NaMn2O3 (R-3m)

The starting structure is that of KPd2O3 (R-3m), with Pd replaced by Mn, and K replaced by Na.

VASP relaxed the atoms and the lattice in PBE+U, with PBE PAW potentials (O, Na_pv, Mn_pv), a 520 eV cutoff, Gaussian smearing of 0.05 eV, U = 3.9 eV on Mn d and 5×5×5 k-points along the computed cell's own vectors. r2SCAN was run once at that geometry, with no U, from the same starting spins. The spins are collinear and spin–orbit coupling is left out, so no moment has an orbital part. An atom's moment is the part within a sphere round it, so the atoms' moments needn't add up to the cell's. In a test, such moments on V to Ni lay typically 0.2 to 0.4 μB from measured ordered moments. In a test, a search of spin orders like the one below ended with antiparallel spins for three in four known antiferromagnets, and with parallel ones for seven in eight ferromagnets.

Computing times, on virtual CPUs of a shared server
Method | k-points | Work | Runs | Total CPU time
PBE+U (VASP) | 5×5×5 | 1 cell of 12 atoms, relaxed | 7 | 2 h
r2SCAN (VASP) | 5×5×5 | 1 cell of 12 atoms, fixed geometry | 1 | 23 min
A total includes any relaxation, mostly from another method's geometry, and further runs for band edges, spin states, other properties or references, whose cells and meshes can differ.

The PBE+U formation energy is against the pure elements, each relaxed by the same method but with no U on Mn. It includes the fitted corrections of Wang et al. (2021) that the Materials Project uses: −0.687 eV for each O and −1.668 eV for each Mn. In a test on known compounds, such values lay typically 0.05 eV per atom from measured enthalpies, and over 0.18 in one case of ten. It doesn't show whether the crystal is stable against other compounds.

Net spin moment of the 12-atom cell: PBE+U gives 16.00 μB, r2SCAN gives 15.57 μB
Formation energy: PBE+U gives −1.828 eV/atom
Volume: PBE+U gives 15.19 Å³ per atom

In PBE+U the state given has parallel spins, and a gap at the computed k-points. Its spins started with sizes of 5 μB on Mn. The crystal was first relaxed from a start with parallel spins, and two other patterns of signs were then tried at that geometry. The first state is the one given. The nearest other had antiparallel spins that cancel, and lay within 1 meV per atom of Mn of it, above or below. So small a difference leaves the true order open. The relaxation kept the symmetry of the atoms and their starting spins. Any distortions of under 0.02 Å were then averaged out.

The crystal is trigonal (R-3m). Its 12-atom cell in fractional coordinates:
a, b, c = 6.593, 6.593, 6.593 Å; α, β, γ = 55.67°, 55.67°, 55.67°
O 0.4238 0.8739 0.8739
O 0.8739 0.8739 0.4238
O 0.8739 0.4238 0.8739
O 0.5762 0.1261 0.1261
O 0.1261 0.1261 0.5762
O 0.1261 0.5762 0.1261
Na 0.8279 0.8279 0.8279
Na 0.1721 0.1721 0.1721
Mn 0.5 0 0.5
Mn 0 0.5 0.5
Mn 0.5 0.5 0
Mn 0 0 0

Spin moments in μB, in the same order of atoms:
PBE+U: −0.02 −0.02 −0.02 −0.02 −0.02 −0.02 0.00 0.00 3.70 3.70 3.70 4.60
r2SCAN: 0.03 0.03 0.03 0.03 0.03 0.03 0.00 0.00 3.50 3.50 3.50 4.39